Crystal record: LiAgCu16 (C2/m)

This crystal was derived from AuCu8 (I4/mmm) by replacing Au by Li, then replacing 50% of the Li by Ag in an ordered pattern.

r2SCAN: meta-GGA DFT (our DFT code), gave the structure
HSE06: hybrid DFT (our DFT code), relaxed for itself
PBEsol: plane-wave DFT (our DFT code), relaxed for itself

Computing times, on virtual CPUs of a shared AMD EPYC server
Method | k-points | One run
r2SCAN (our DFT code) | 6×6×5 | 98 s on 2 CPUs
r2SCAN (GPAW) | 6×6×5 | not given
PBEsol (our DFT code) | 6×6×5 | 2.2 min on 1 CPU
OFR2 (VASP) | 6×6×5 | not given
r2SCAN+SOC (our DFT code) | 6×6×5 | 2.1 min on 8 CPUs
HSE06 (our DFT code) | 6×6×5 | 2.3 min on 16 CPUs
One run is the wall time to compute the 18-atom cell from scratch, at fixed geometry with those k-points, plus any analysis of its bands, orbitals and charges, which differs between methods.

HSE06 tends to make a metal's bands too wide and its moments too large, so a GGA is often nearer to measurement. The density of states is a broadened average over interpolated bands, and can be 20% or more from the value at the Fermi level itself.

Property | r2SCAN | HSE06 | PBEsol
Formation energy (eV/atom) | 0.024 | 0.010 | 0.018
Volume per atom (Å³) | 11.83 | 12.39 | 11.68
Bulk modulus (GPa) | n/a | n/a | 149
Density of states within 0.4 eV of E_F (states/eV per atom) | 0.29 | 0.23 | 0.30
Shear modulus (GPa) | n/a | n/a | 52
Debye temperature from elasticity (K) | n/a | n/a | 356

It has no band gap in r2SCAN. It has none in HSE06 either. The tight-binding model GFN1-xTB disagrees on the volume per atom, giving 14.20 Å³.

At 0 K, PBEsol finds no imaginary vibration at the zone centre. In r2SCAN it is unstable against its elements.

The crystal is monoclinic (C2/m). Its primitive cell in extended XYZ format, in Å:
18
Lattice="-3.8435 3.83 1.793 3.8435 3.83 1.793 0 0.0233 -7.2217" pbc="T T T"
Cu -1.31 6.355 1.752
Cu 2.531 2.542 -3.588
Cu 1.31 1.329 -5.388
Cu -2.531 5.141 -0.047
Cu -2.531 2.542 -3.588
Cu 1.31 6.355 1.752
Cu -1.31 1.329 -5.388
Cu 2.531 5.141 -0.047
Cu -1.239 3.83 1.793
Cu -1.274 3.842 -1.818
Cu 1.239 3.83 1.793
Cu 1.274 3.842 -1.818
Cu 0 2.601 -0.019
Cu 0 2.575 -3.612
Cu 0 5.108 -0.024
Cu 0 5.082 -3.617
Ag 0 0 0
Li 0 0.012 -3.611